Relaxed structures: SnO2

A uniaxial stress strained SnO2 along [110]. Positive strain is tensile. The atoms and the rest of the lattice relaxed, so that the only stress is the imposed one.

SnO2 (P42/mnm), relaxed in rVV10 (VASP):
{"group": "P4_2/mnm", "cell": {"a": 4.838, "c": 3.268}, "sites": [["O", "4f", 0.1938, 0.8062, 0.5], ["Sn", "2a", 0, 0, 0]]}

SnO2 (P42/mnm), relaxed in HISS (our DFT code):
{"group": "P4_2/mnm", "cell": {"a": 4.721, "c": 3.167}, "sites": [["O", "4f", 0.1942, 0.8058, 0.5], ["Sn", "2a", 0, 0, 0]]}

SnO2 (P42/mnm), -0.8% uniaxial strain along [110], relaxed in HSE06 (our DFT code):
{"group": "Cmmm", "cell": {"a": 6.671, "b": 6.719, "c": 3.199}, "sites": [["O", "4g", 0.1938, 0.5, 0], ["O", "4j", 0, 0.194, 0.5], ["Sn", "2a", 0, 0, 0], ["Sn", "2c", 0, 0.5, 0.5]]}

SnO2 (P42/mnm), -0.8% uniaxial strain along [110], relaxed in PBEsol (GPAW):
{"group": "Cmmm", "cell": {"a": 6.68, "b": 6.727, "c": 3.217}, "sites": [["O", "4g", 0.1936, 0.5, 0], ["O", "4j", 0, 0.1938, 0.5], ["Sn", "2a", 0, 0, 0], ["Sn", "2c", 0, 0.5, 0.5]]}

SnO2 (P42/mnm), -0.8% uniaxial strain along [110], relaxed in r2SCAN (our DFT code):
{"group": "Cmmm", "cell": {"a": 6.678, "b": 6.725, "c": 3.211}, "sites": [["O", "4g", 0.1939, 0.5, 0], ["O", "4j", 0, 0.1942, 0.5], ["Sn", "2a", 0, 0, 0], ["Sn", "2c", 0, 0.5, 0.5]]}

SnO2 (P42/mnm), -0.8% uniaxial strain along [110], relaxed in rVV10 (VASP):
{"group": "Cmmm", "cell": {"a": 6.787, "b": 6.834, "c": 3.279}, "sites": [["O", "4g", 0.1936, 0.5, 0], ["O", "4j", 0, 0.1938, 0.5], ["Sn", "2a", 0, 0, 0], ["Sn", "2c", 0, 0.5, 0.5]]}

SnO2 (P42/mnm), -0.8% uniaxial strain along [110], relaxed in r2SCAN+rVV10 (our DFT code):
{"group": "Cmmm", "cell": {"a": 6.657, "b": 6.704, "c": 3.209}, "sites": [["O", "4g", 0.1941, 0.5, 0], ["O", "4j", 0, 0.1943, 0.5], ["Sn", "2a", 0, 0, 0], ["Sn", "2c", 0, 0.5, 0.5]]}

SnO2 (P42/mnm), -0.8% uniaxial strain along [110], relaxed in HISS (our DFT code):
{"group": "Cmmm", "cell": {"a": 6.623, "b": 6.671, "c": 3.177}, "sites": [["O", "4g", 0.1941, 0.5, 0], ["O", "4j", 0, 0.1943, 0.5], ["Sn", "2a", 0, 0, 0], ["Sn", "2c", 0, 0.5, 0.5]]}

SnO2 (P42/mnm), +0.8% uniaxial strain along [110], relaxed in HSE06 (our DFT code):
{"group": "Cmmm", "cell": {"a": 6.731, "b": 6.779, "c": 3.179}, "sites": [["O", "4h", 0.1938, 0, 0.5], ["O", "4i", 0, 0.3061, 0], ["Sn", "2a", 0, 0, 0], ["Sn", "2c", 0, 0.5, 0.5]]}

SnO2 (P42/mnm), +0.8% uniaxial strain along [110], relaxed in PBEsol (GPAW):
{"group": "Cmmm", "cell": {"a": 6.741, "b": 6.788, "c": 3.196}, "sites": [["O", "4h", 0.1937, 0, 0.5], ["O", "4i", 0, 0.3062, 0], ["Sn", "2a", 0, 0, 0], ["Sn", "2c", 0, 0.5, 0.5]]}

SnO2 (P42/mnm), +0.8% uniaxial strain along [110], relaxed in r2SCAN (our DFT code):
{"group": "Cmmm", "cell": {"a": 6.738, "b": 6.785, "c": 3.191}, "sites": [["O", "4h", 0.194, 0, 0.5], ["O", "4i", 0, 0.3058, 0], ["Sn", "2a", 0, 0, 0], ["Sn", "2c", 0, 0.5, 0.5]]}

SnO2 (P42/mnm), +0.8% uniaxial strain along [110], relaxed in rVV10 (VASP):
{"group": "Cmmm", "cell": {"a": 6.849, "b": 6.896, "c": 3.258}, "sites": [["O", "4h", 0.1937, 0, 0.5], ["O", "4i", 0, 0.3062, 0], ["Sn", "2a", 0, 0, 0], ["Sn", "2c", 0, 0.5, 0.5]]}

SnO2 (P42/mnm), +0.8% uniaxial strain along [110], relaxed in r2SCAN+rVV10 (our DFT code):
{"group": "Cmmm", "cell": {"a": 6.717, "b": 6.764, "c": 3.189}, "sites": [["O", "4h", 0.1942, 0, 0.5], ["O", "4i", 0, 0.3056, 0], ["Sn", "2a", 0, 0, 0], ["Sn", "2c", 0, 0.5, 0.5]]}

SnO2 (P42/mnm), +0.8% uniaxial strain along [110], relaxed in HISS (our DFT code):
{"group": "Cmmm", "cell": {"a": 6.681, "b": 6.729, "c": 3.158}, "sites": [["O", "4h", 0.1941, 0, 0.5], ["O", "4i", 0, 0.3057, 0], ["Sn", "2a", 0, 0, 0], ["Sn", "2c", 0, 0.5, 0.5]]}

SnO2 (P42/mnm), +1.6% uniaxial strain along [110], relaxed in HSE06 (our DFT code):
{"group": "Cmmm", "cell": {"a": 6.738, "b": 6.833, "c": 3.17}, "sites": [["O", "4h", 0.1936, 0, 0.5], ["O", "4i", 0, 0.3062, 0], ["Sn", "2a", 0, 0, 0], ["Sn", "2c", 0, 0.5, 0.5]]}

SnO2 (P42/mnm), +1.6% uniaxial strain along [110], relaxed in PBEsol (GPAW):
{"group": "Cmmm", "cell": {"a": 6.748, "b": 6.842, "c": 3.187}, "sites": [["O", "4h", 0.1936, 0, 0.5], ["O", "4i", 0, 0.3062, 0], ["Sn", "2a", 0, 0, 0], ["Sn", "2c", 0, 0.5, 0.5]]}

SnO2 (P42/mnm), +1.6% uniaxial strain along [110], relaxed in r2SCAN (our DFT code):
{"group": "Cmmm", "cell": {"a": 6.744, "b": 6.839, "c": 3.182}, "sites": [["O", "4h", 0.1939, 0, 0.5], ["O", "4i", 0, 0.3059, 0], ["Sn", "2a", 0, 0, 0], ["Sn", "2c", 0, 0.5, 0.5]]}

SnO2 (P42/mnm), +1.6% uniaxial strain along [110], relaxed in rVV10 (VASP):
{"group": "Cmmm", "cell": {"a": 6.856, "b": 6.951, "c": 3.248}, "sites": [["O", "4h", 0.1936, 0, 0.5], ["O", "4i", 0, 0.3061, 0], ["Sn", "2a", 0, 0, 0], ["Sn", "2c", 0, 0.5, 0.5]]}

SnO2 (P42/mnm), +1.6% uniaxial strain along [110], relaxed in r2SCAN+rVV10 (our DFT code):
{"group": "Cmmm", "cell": {"a": 6.723, "b": 6.818, "c": 3.179}, "sites": [["O", "4h", 0.1941, 0, 0.5], ["O", "4i", 0, 0.3056, 0], ["Sn", "2a", 0, 0, 0], ["Sn", "2c", 0, 0.5, 0.5]]}

SnO2 (P42/mnm), +1.6% uniaxial strain along [110], relaxed in HISS (our DFT code):
{"group": "Cmmm", "cell": {"a": 6.686, "b": 6.783, "c": 3.149}, "sites": [["O", "4h", 0.194, 0, 0.5], ["O", "4i", 0, 0.3058, 0], ["Sn", "2a", 0, 0, 0], ["Sn", "2c", 0, 0.5, 0.5]]}

SnO2 (P42/mnm), +1.6% uniaxial strain along [110], other dimensions held, relaxed in HSE06 (our DFT code):
{"group": "Cmmm", "cell": {"a": 6.725, "b": 6.833, "c": 3.189}, "sites": [["O", "4h", 0.1934, 0, 0.5], ["O", "4i", 0, 0.3063, 0], ["Sn", "2a", 0, 0, 0], ["Sn", "2c", 0, 0.5, 0.5]]}

SnO2 (P42/mnm), +1.6% uniaxial strain along [110], other dimensions held, relaxed in PBEsol (GPAW):
{"group": "Cmmm", "cell": {"a": 6.734, "b": 6.842, "c": 3.206}, "sites": [["O", "4h", 0.1933, 0, 0.5], ["O", "4i", 0, 0.3064, 0], ["Sn", "2a", 0, 0, 0], ["Sn", "2c", 0, 0.5, 0.5]]}

SnO2 (P42/mnm), +1.6% uniaxial strain along [110], other dimensions held, relaxed in r2SCAN (our DFT code):
{"group": "Cmmm", "cell": {"a": 6.732, "b": 6.839, "c": 3.201}, "sites": [["O", "4h", 0.1936, 0, 0.5], ["O", "4i", 0, 0.306, 0], ["Sn", "2a", 0, 0, 0], ["Sn", "2c", 0, 0.5, 0.5]]}

SnO2 (P42/mnm), +1.6% uniaxial strain along [110], other dimensions held, relaxed in rVV10 (VASP):
{"group": "Cmmm", "cell": {"a": 6.842, "b": 6.951, "c": 3.268}, "sites": [["O", "4h", 0.1933, 0, 0.5], ["O", "4i", 0, 0.3063, 0], ["Sn", "2a", 0, 0, 0], ["Sn", "2c", 0, 0.5, 0.5]]}

SnO2 (P42/mnm), +1.6% uniaxial strain along [110], other dimensions held, relaxed in r2SCAN+rVV10 (our DFT code):
{"group": "Cmmm", "cell": {"a": 6.71, "b": 6.818, "c": 3.199}, "sites": [["O", "4h", 0.1938, 0, 0.5], ["O", "4i", 0, 0.3058, 0], ["Sn", "2a", 0, 0, 0], ["Sn", "2c", 0, 0.5, 0.5]]}

SnO2 (P42/mnm), +1.6% uniaxial strain along [110], other dimensions held, relaxed in HISS (our DFT code):
{"group": "Cmmm", "cell": {"a": 6.676, "b": 6.783, "c": 3.167}, "sites": [["O", "4h", 0.1937, 0, 0.5], ["O", "4i", 0, 0.306, 0], ["Sn", "2a", 0, 0, 0], ["Sn", "2c", 0, 0.5, 0.5]]}
